Relaxed structures: Ga3NPAs

Biaxial strain was applied to Ga3NPAs in the (001) plane. Positive strain is tensile. Indices refer to the conventional cell of the ordered crystal (Cm). The atoms and the rest of the lattice relaxed, so that the only stress is the imposed one.

Ga3NPAs (Cm), -2% biaxial strain in the (001) plane, relaxed in PBEsol (VASP):
{"group": "Cm", "cell": {"a": 11.977, "b": 3.601, "c": 5.229, "beta": 114.69}, "sites": [["As", "2a", 0.0017, 0.5, 0.7487], ["Ga", "2a", 0.0212, 0, 0.0631], ["Ga", "2a", 0.1712, 0.5, 0.6162], ["Ga", "2a", 0.3096, 0, 0.3293], ["N", "2a", 0.1675, 0, 0.4186], ["P", "2a", 0.3287, 0.5, 0.0742]]}

Ga3NPAs (Cm), -1% biaxial strain in the (001) plane, relaxed in PBEsol (VASP):
{"group": "Cm", "cell": {"a": 12.1, "b": 3.637, "c": 5.189, "beta": 114.78}, "sites": [["As", "2a", 0.0018, 0.5, 0.7483], ["Ga", "2a", 0.021, 0, 0.0625], ["Ga", "2a", 0.1711, 0.5, 0.6163], ["Ga", "2a", 0.3088, 0, 0.3287], ["N", "2a", 0.1678, 0, 0.4186], ["P", "2a", 0.3295, 0.5, 0.0756]]}

Ga3NPAs (Cm), +1% biaxial strain in the (001) plane, relaxed in PBEsol (VASP):
{"group": "Cm", "cell": {"a": 12.26, "b": 3.711, "c": 5.112, "beta": 114.12}, "sites": [["As", "2a", 0.0021, 0.5, 0.2565], ["Ga", "2a", 0.0206, 0, 0.9798], ["Ga", "2a", 0.171, 0.5, 0.7255], ["Ga", "2a", 0.3074, 0, 0.2872], ["N", "2a", 0.1682, 0, 0.9179], ["P", "2a", 0.3307, 0.5, 0.5831]]}

Ga3NPAs (Cm), +2% biaxial strain in the (001) plane, relaxed in PBEsol (VASP):
{"group": "Cm", "cell": {"a": 12.295, "b": 3.747, "c": 5.073, "beta": 113.3}, "sites": [["As", "2a", 0.0021, 0.5, 0.257], ["Ga", "2a", 0.0206, 0, 0.9802], ["Ga", "2a", 0.1709, 0.5, 0.7254], ["Ga", "2a", 0.3068, 0, 0.2863], ["N", "2a", 0.1684, 0, 0.9184], ["P", "2a", 0.3312, 0.5, 0.5828]]}

Ga3NPAs (Cm), +2% biaxial strain in the (001) plane, other dimensions held, relaxed in PBEsol (VASP):
{"group": "Cm", "cell": {"a": 12.33, "b": 3.747, "c": 5.169, "beta": 113.95}, "sites": [["As", "2a", 0.0022, 0.5, 0.256], ["Ga", "2a", 0.0206, 0, 0.9806], ["Ga", "2a", 0.171, 0.5, 0.7248], ["Ga", "2a", 0.3071, 0, 0.2869], ["N", "2a", 0.1683, 0, 0.9195], ["P", "2a", 0.3308, 0.5, 0.5822]]}
